Magnetic moments of In2Ti3VO9 (C2/m)

The starting structure is that of Tl2Ti4O9 (C2/m), with the Ti on one of its sites replaced by V, and Tl replaced by In.

VASP relaxed the atoms and the lattice in PBE+U, with PBE PAW potentials (O, Ti_pv, V_pv, In_d), a 520 eV cutoff, Gaussian smearing of 0.05 eV, U = 3.25 eV on V d and 6×6×2 k-points along the computed cell's own vectors. r2SCAN was run once at that geometry, with no U, from the same starting spins. The spins are collinear and spin–orbit coupling is left out, so no moment has an orbital part. An atom's moment is the part within a sphere round it, so the atoms' moments needn't add up to the cell's. In a test, such moments on V to Ni lay typically 0.2 to 0.4 μB from measured ordered moments. In a test, a search of spin orders like the one below ended with antiparallel spins for three in four known antiferromagnets, and with parallel ones for seven in eight ferromagnets.

Computing times, on virtual CPUs of a shared server
Method | k-points | Work | Runs | Total CPU time
PBE+U (VASP) | 6×6×2 | 1 cell of 30 atoms, relaxed | 3 | 7 h
r2SCAN (VASP) | 6×6×2 | 1 cell of 30 atoms, fixed geometry | 1 | 4.5 h
A total includes any relaxation, mostly from another method's geometry, and further runs for band edges, spin states, other properties or references, whose cells and meshes can differ.

A machine-learned potential finds that the relaxed structure, once disturbed, distorts and gains about 6 meV per atom or more. The PBE+U formation energy is against the pure elements, each relaxed by the same method but with no U on V. It includes the fitted corrections of Wang et al. (2021) that the Materials Project uses: −0.687 eV for each O and −1.700 eV for each V. In a test on known compounds, such values lay typically 0.05 eV per atom from measured enthalpies, and over 0.18 in one case of ten. It doesn't show whether the crystal is stable against other compounds.

Property | Method and value
Net spin moment of the 30-atom cell | PBE+U gives 2.00 μB, r2SCAN gives 2.01 μB
Formation energy | PBE+U gives −2.771 eV/atom
Volume | PBE+U gives 14.30 Å³ per atom

In PBE+U the state given has parallel spins, and a gap at the computed k-points. Its spins started with sizes of 0.6 μB on Ti and 3 μB on V. The crystal was first relaxed from a start with parallel spins, and one other pattern of signs was then tried at that geometry. The first state is the one given. The other had antiparallel spins that cancel, and lay within 1 meV per atom of V of it, above or below. So small a difference leaves the true order open. The relaxation kept the symmetry of the atoms and their starting spins. Any distortions of under 0.02 Å were then averaged out.

The crystal is monoclinic, C2/m (No. 12), with a = 19.254 Å, b = 3.806 Å, c = 12.208 Å, β = 106.4°. These and the sites are of the conventional cell, and the computed one has 30 atoms.

Element | Site | Position | Spin moment in PBE+U (μB) | Spin moment in r2SCAN (μB)
O | 4i | 0.7679, 0, 0.1987 | 0.00 | 0.00
O | 4i | 0.3046, 0, 0.3574 | 0.00 | 0.00
O | 4i | 0.3427, 0, 0.1419 | 0.01 | 0.02
O | 4i | 0.2693, 0, 0.5786 | 0.00 | 0.00
O | 4i | 0.0894, 0, 0.6825 | 0.00 | 0.00
O | 4i | 0.0432, 0, 0.8734 | −0.10 | −0.12
O | 4i | 0.1276, 0, 0.4651 | 0.00 | 0.00
O | 4i | 0.1632, 0, 0.2424 | 0.00 | 0.00
O | 4i | 0.1830, 0, 0.0287 | −0.01 | −0.01
Ti | 4i | 0.2465, 0, 0.1656 | 0.03 | 0.05
Ti | 4i | 0.1660, 0, 0.6236 | 0.00 | 0.01
Ti | 4i | 0.2030, 0, 0.3964 | 0.00 | 0.00
V | 4i | 0.1295, 0, 0.8660 | 1.03 | 1.00
In | 4i | 0.5840, 0, 0.1079 | 0.00 | 0.00
In | 4i | 0.4997, 0, 0.3251 | 0.00 | 0.00